Relaxed structures: MnFe4Ni5

Films of MnFe4Ni5 were cut with (110) or (101) faces. Each has the bulk's composition, and bare surfaces. Indices refer to the conventional cell of the ordered crystal (P4/m). On the tetragonal axes of the simpler crystal in which Mn and Fe aren't told apart, (110) is of the type {310} and (101) is of the type {215}. The in-plane lattice was held at the bulk's, and all atoms relaxed.

The (110) surface of MnFe4Ni5 (P4/m), 11.7 Å film, spin-polarized, relaxed in r2SCAN:
30
Lattice="3.4743 0 0 0 8.1031 0 0 0 23.9356" pbc="T T F"
Ni 1.737 4.821 6.363
Fe 0 0.876 6.469
Fe 0 6.477 7.036
Ni 1.737 2.377 7.162
Mn 0 4.017 7.852
Ni 1.737 8.043 7.881
Ni 1.737 5.675 8.714
Fe 0 1.563 8.762
Fe 0 7.228 9.51
Ni 1.737 3.246 9.563
Ni 1.737 0.794 10.327
Fe 0 4.896 10.362
Fe 0 2.471 11.102
Ni 1.737 6.454 11.161
Mn 0 0 11.968
Ni 1.737 4.052 11.968
Ni 1.737 1.649 12.774
Fe 0 5.632 12.834
Fe 0 3.207 13.574
Ni 1.737 7.309 13.608
Fe 0 0.875 14.425
Ni 1.737 4.857 14.373
Ni 1.737 2.429 15.221
Fe 0 6.541 15.173
Ni 1.737 0.061 16.055
Mn 0 4.086 16.084
Ni 1.737 5.726 16.774
Fe 0 1.627 16.9
Fe 0 7.227 17.467
Ni 1.737 3.282 17.573

The (101) surface of MnFe4Ni5 (P4/m), 8.9 Å film, spin-polarized, relaxed in r2SCAN:
30
Lattice="5.7298 0 0 0 6.6986 0 0 0 21.36" pbc="T T F"
Fe 4.556 2.401 6.648
Ni 1.617 6.207 6.699
Fe 2.397 3.688 7.12
Ni 5.112 0.208 7.221
Ni 2.863 1.275 7.727
Mn 0.012 4.562 7.664
Ni 0.635 2.217 8.204
Fe 3.374 5.595 8.29
Ni 4.007 3.22 8.846
Fe 1.11 6.618 8.988
Fe 4.565 0.827 9.491
Ni 1.733 4.194 9.472
Ni 5.136 5.172 10.047
Fe 2.347 1.824 10.105
Mn 0 2.79 10.68
Ni 2.865 6.139 10.68
Ni 0.594 0.408 11.313
Fe 3.382 3.756 11.255
Ni 3.997 1.385 11.888
Fe 1.165 4.753 11.87
Fe 4.619 5.661 12.372
Ni 1.723 2.36 12.515
Fe 2.356 6.683 13.07
Ni 5.095 3.363 13.157
Ni 2.867 4.305 13.633
Mn 5.718 1.018 13.696
Ni 0.618 5.372 14.139
Fe 3.333 1.892 14.24
Fe 1.174 3.179 14.712
Ni 4.113 6.071 14.661

The (101) surface of MnFe4Ni5 (P4/m), 8.9 Å film, spin-polarized, relaxed in PBEsol:
30
Lattice="5.5167 0 0 0 6.5544 0 0 0 21.36" pbc="T T F"
Fe 4.412 2.617 6.611
Ni 1.624 6.045 6.637
Fe 2.254 3.704 7.11
Ni 4.96 0.374 7.155
Ni 2.762 1.354 7.686
Mn 5.513 4.616 7.696
Ni 0.584 2.273 8.226
Fe 3.28 5.587 8.296
Ni 3.855 3.221 8.869
Fe 1.113 6.517 8.921
Fe 4.394 0.86 9.468
Ni 1.673 4.143 9.486
Fe 2.23 1.791 10.074
Ni 4.958 5.085 10.082
Mn 0 2.73 10.68
Ni 2.758 6.007 10.68
Ni 0.559 0.375 11.278
Fe 3.287 3.669 11.286
Ni 3.844 1.316 11.874
Fe 1.122 4.6 11.893
Fe 4.404 5.497 12.439
Ni 1.662 2.239 12.491
Ni 4.933 3.187 13.134
Fe 2.237 6.427 13.064
Mn 0.004 0.844 13.664
Ni 2.755 4.106 13.674
Ni 0.557 5.086 14.205
Fe 3.263 1.756 14.25
Fe 1.105 2.843 14.749
Ni 3.893 5.969 14.723
